Trigonal TiNbMn4 from first principles

The starting structure is that of TiNbFe4 (P-3m1), with Fe replaced by Mn.

VASP relaxed the atoms and the lattice in PBE, with PBE PAW potentials (Ti_pv, Mn_pv, Nb_pv), a 520 eV cutoff, Gaussian smearing of 0.1 eV and 7×7×2 k-points along the computed cell's own vectors. The spins are collinear and spin–orbit coupling is left out, so no moment has an orbital part. An atom's moment is the part within a sphere round it, so the atoms' moments needn't add up to the cell's. In a test, such moments on V to Ni lay typically 0.2 to 0.4 μB from measured ordered moments. In a test, a search of spin orders like the one below ended with antiparallel spins for three in four known antiferromagnets, and with parallel ones for seven in eight ferromagnets.

Computing times, on virtual CPUs of a shared server
Method | k-points | Work | Runs | Total CPU time
PBE (VASP) | 7×7×2 | 1 cell of 24 atoms, relaxed | 8 | 22 h
A total includes any relaxation, mostly from another method's geometry, and further runs for band edges, spin states, other properties or references, whose cells and meshes can differ.

The PBE formation energy is against the pure elements, each relaxed by the same method, and has no fitted corrections. In a test on known compounds, such values lay typically 0.05 eV per atom from measured enthalpies, and over 0.18 in one case of ten. It doesn't show whether the crystal is stable against other compounds.

The crystal is trigonal (P-3m1). Its 24-atom cell in extended XYZ format, in Å:
24
Lattice="4.7781 0 0 -2.389 4.1379 0 0 0 15.6985" pbc="T T T"
Ti 2.389 1.379 7.391
Ti 0 2.759 0.459
Ti 2.389 1.379 15.24
Ti 0 2.759 8.308
Mn 0 0 3.925
Mn 0 0 0
Mn 3.547 0.711 1.942
Mn 2.389 2.716 1.942
Mn 1.231 0.711 1.942
Mn -1.158 3.427 5.907
Mn 0 1.422 5.907
Mn 1.158 3.427 5.907
Mn 0 0 11.774
Mn 0 0 7.849
Mn 3.547 0.711 9.791
Mn 2.389 2.716 9.791
Mn 1.231 0.711 9.791
Mn -1.158 3.427 13.756
Mn 0 1.422 13.756
Mn 1.158 3.427 13.756
Nb 0 2.759 3.394
Nb 2.389 1.379 4.456
Nb 0 2.759 11.243
Nb 2.389 1.379 12.305

Spin moments in μB, in the same order of atoms:
PBE: 0.00 0.00 0.00 0.00 0.94 0.00 0.19 0.19 0.19 0.19 0.19 0.19 −0.94 0.00 −0.19 −0.19 −0.19 −0.19 −0.19 −0.19 −0.02 −0.02 0.02 0.02

Property | Method and value
Net spin moment of the 24-atom cell | PBE gives 0.00 μB
Formation energy | PBE gives −0.194 eV/atom
Volume | PBE gives 12.93 Å³ per atom

In PBE the state given has antiparallel spins that cancel, and no gap or one of under 0.1 eV. Its spins started with sizes of 4 μB on some of the Mn. The cell was doubled to hold this order. The crystal was first relaxed from a start with parallel spins, and two other patterns of signs were then tried at that geometry. The lower lay 2 meV per atom of Mn below the first state, so it was relaxed in its turn and is the one given. The first had no atom with a moment of 0.1 μB or more, with a net moment of 0.02 μB for this cell. So small a difference leaves the true order open. The relaxation kept the symmetry of the atoms and their starting spins. Any distortions of under 0.02 Å were then averaged out.